Relaxed structures: WP2

Films of WP2 with (010) faces were cut to different thicknesses. Each has the bulk's composition, and bare surfaces. The in-plane lattice was held at the bulk's, and all atoms relaxed.

The (010) surface of WP2 (C2/m), 4.7 Å film, relaxed in r2SCAN:
18
Lattice="8.1136 0.0011 0 -3.0656 6.8159 0 0 0 16.1477" pbc="T T F"
P 4.802 0.884 6.413
P 0.246 5.933 6.413
P 0.266 1.424 6.548
P 4.782 5.393 6.548
W 3.852 3.127 6.632
W 1.196 3.69 6.632
W 6.693 0.38 8.074
P 2.252 1.951 8.074
P 5.749 2.678 8.074
P -0.701 4.139 8.074
P 2.796 4.866 8.074
W -1.645 6.437 8.074
W 3.852 3.127 9.516
W 1.196 3.69 9.516
P 0.266 1.424 9.599
P 4.782 5.393 9.599
P 4.802 0.884 9.734
P 0.246 5.933 9.734

The (010) surface of WP2 (C2/m), 4.7 Å film, relaxed in PBEsol:
18
Lattice="8.093 0.0017 0 -3.0573 6.7926 0 0 0 16.1477" pbc="T T F"
P 4.787 0.887 6.448
P 0.248 5.907 6.448
P 0.258 1.421 6.571
W 3.843 3.124 6.635
W 1.193 3.671 6.635
P 4.778 5.373 6.571
W 6.671 0.377 8.074
P 2.268 1.936 8.074
P 5.729 2.672 8.074
P -0.693 4.123 8.074
P 2.768 4.858 8.074
W -1.635 6.418 8.074
W 3.843 3.124 9.513
W 1.193 3.671 9.513
P 0.258 1.421 9.577
P 4.778 5.373 9.577
P 4.787 0.887 9.7
P 0.248 5.907 9.7

The (010) surface of WP2 (C2/m), 6.3 Å film, relaxed in r2SCAN:
24
Lattice="8.1136 0.0011 0 -3.0656 6.8159 0 0 0 17.7215" pbc="T T F"
P 4.796 0.896 6.436
P 0.252 5.921 6.436
P 0.26 1.45 6.555
P 4.788 5.367 6.555
W 3.848 3.141 6.657
W 1.2 3.676 6.657
P 5.78 2.644 8.021
P -0.732 4.173 8.021
W 6.701 0.343 8.051
P 2.281 1.999 8.108
P 2.767 4.818 8.108
W -1.653 6.474 8.051
P 0.243 1.409 9.614
P 4.805 5.408 9.614
P 4.857 0.766 9.701
W 3.937 3.067 9.67
W 1.111 3.75 9.67
P 0.191 6.051 9.701
W 6.79 0.268 11.065
W -1.742 6.549 11.065
P 2.264 1.958 11.166
P 2.784 4.859 11.166
P 5.841 2.514 11.286
P -0.793 4.303 11.286

The (010) surface of WP2 (C2/m), 6.3 Å film, relaxed in PBEsol:
24
Lattice="8.093 0.0017 0 -3.0573 6.7926 0 0 0 17.7215" pbc="T T F"
P 4.782 0.893 6.48
P 0.254 5.901 6.48
P 0.254 1.448 6.581
P 4.781 5.346 6.581
W 3.844 3.13 6.674
W 1.192 3.664 6.674
P 5.766 2.633 8.035
P -0.731 4.162 8.035
W 6.685 0.341 8.058
P 2.287 1.977 8.116
P 2.749 4.817 8.116
W -1.649 6.453 8.058
P 0.231 1.42 9.606
P 4.805 5.374 9.606
P 4.845 0.766 9.687
W 3.926 3.057 9.663
W 1.11 3.737 9.663
P 0.191 6.028 9.687
W 6.767 0.268 11.047
W -1.731 6.526 11.047
P 2.263 1.949 11.14
P 2.772 4.845 11.14
P 5.829 2.506 11.242
P -0.793 4.289 11.242

The (010) surface of WP2 (C2/m), 7.9 Å film, relaxed in r2SCAN:
30
Lattice="8.1136 0.0011 0 -3.0656 6.8159 0 0 0 19.2954" pbc="T T F"
P 4.799 0.907 6.392
P 0.249 5.91 6.392
P 0.27 1.437 6.553
W 3.842 3.149 6.635
W 1.206 3.668 6.635
P 4.778 5.38 6.553
W 6.69 0.35 8.033
P 5.783 2.647 7.991
P -0.735 4.17 7.991
W -1.642 6.467 8.033
P 2.278 1.989 8.086
P 2.77 4.828 8.086
P 4.849 0.77 9.648
P 0.163 1.341 9.648
W 3.935 3.102 9.648
W 1.113 3.715 9.648
P 4.885 5.476 9.648
P 0.199 6.047 9.648
P 2.278 1.989 11.209
P 2.77 4.828 11.209
W 6.69 0.35 11.262
P 5.783 2.647 11.304
P -0.735 4.17 11.304
W -1.642 6.467 11.262
P 0.27 1.437 12.743
W 3.842 3.149 12.66
W 1.206 3.668 12.66
P 4.778 5.38 12.743
P 4.799 0.907 12.904
P 0.249 5.91 12.904

The (010) surface of WP2 (C2/m), 7.9 Å film, relaxed in PBEsol:
30
Lattice="8.093 0.0017 0 -3.0573 6.7926 0 0 0 19.2954" pbc="T T F"
P 4.784 0.902 6.445
P 0.251 5.893 6.445
P 0.259 1.433 6.588
P 4.777 5.361 6.588
W 3.835 3.138 6.658
W 1.201 3.656 6.658
P 5.766 2.639 8.016
P -0.73 4.156 8.016
W 6.673 0.349 8.056
P 2.286 1.968 8.103
P 2.749 4.826 8.103
W -1.637 6.446 8.056
P 4.833 0.777 9.648
P 0.173 1.354 9.648
W 3.918 3.092 9.648
W 1.117 3.702 9.648
P 4.863 5.44 9.648
P 0.203 6.017 9.648
W 6.673 0.349 11.239
P 2.286 1.968 11.192
P 2.749 4.826 11.192
W -1.637 6.446 11.239
P 5.766 2.639 11.279
P -0.73 4.156 11.279
W 3.835 3.138 12.637
W 1.201 3.656 12.637
P 0.259 1.433 12.708
P 4.777 5.361 12.708
P 4.784 0.902 12.85
P 0.251 5.893 12.85

The (010) surface of WP2 (C2/m), 9.4 Å film, relaxed in r2SCAN:
36
Lattice="8.1136 0.0011 0 -3.0656 6.8159 0 0 0 20.8692" pbc="T T F"
P 4.802 0.914 6.385
P 0.246 5.903 6.385
P 0.274 1.443 6.544
P 4.774 5.374 6.544
W 3.84 3.149 6.635
W 1.208 3.668 6.635
W 6.698 0.352 8.01
P 5.787 2.644 7.969
P -0.739 4.173 7.969
W -1.65 6.465 8.01
P 2.275 1.988 8.091
P 2.773 4.829 8.091
P 4.845 0.77 9.625
P 0.174 1.348 9.629
W 3.952 3.091 9.627
W 1.096 3.726 9.627
P 4.874 5.469 9.629
P 0.203 6.047 9.625
W 6.686 0.318 11.242
P 2.35 2.061 11.241
P 5.792 2.64 11.244
P -0.745 4.177 11.244
P 2.698 4.756 11.241
W -1.638 6.499 11.242
P 0.249 1.421 12.778
P 4.799 5.396 12.778
P 4.85 0.765 12.9
W 3.94 3.058 12.859
W 1.108 3.76 12.859
P 0.198 6.052 12.9
W 6.798 0.261 14.235
W -1.75 6.556 14.235
P 2.25 1.965 14.325
P 2.798 4.852 14.325
P 5.836 2.495 14.484
P -0.788 4.322 14.484

The (010) surface of WP2 (C2/m), 9.4 Å film, relaxed in PBEsol:
36
Lattice="8.093 0.0017 0 -3.0573 6.7926 0 0 0 20.8692" pbc="T T F"
P 4.786 0.908 6.449
P 0.249 5.886 6.449
P 0.262 1.444 6.591
P 4.773 5.351 6.591
W 3.836 3.136 6.672
W 1.2 3.658 6.672
W 6.68 0.349 8.044
P 5.771 2.635 8.006
P -0.736 4.16 8.006
W -1.645 6.445 8.044
P 2.283 1.968 8.119
P 2.753 4.826 8.119
P 4.83 0.775 9.637
P 0.182 1.361 9.636
W 3.937 3.082 9.645
W 1.099 3.712 9.645
P 4.853 5.433 9.636
P 0.205 6.02 9.637
W 6.674 0.317 11.224
P 2.335 2.036 11.233
P 5.78 2.624 11.232
P -0.745 4.17 11.232
P 2.7 4.758 11.233
W -1.638 6.477 11.224
P 0.235 1.429 12.751
W 3.931 3.05 12.825
W 1.105 3.745 12.825
P 4.801 5.365 12.751
P 4.839 0.764 12.863
P 0.196 6.03 12.863
W 6.775 0.263 14.197
W -1.739 6.532 14.197
P 2.255 1.953 14.278
P 2.78 4.841 14.278
P 5.825 2.491 14.42
P -0.789 4.303 14.42
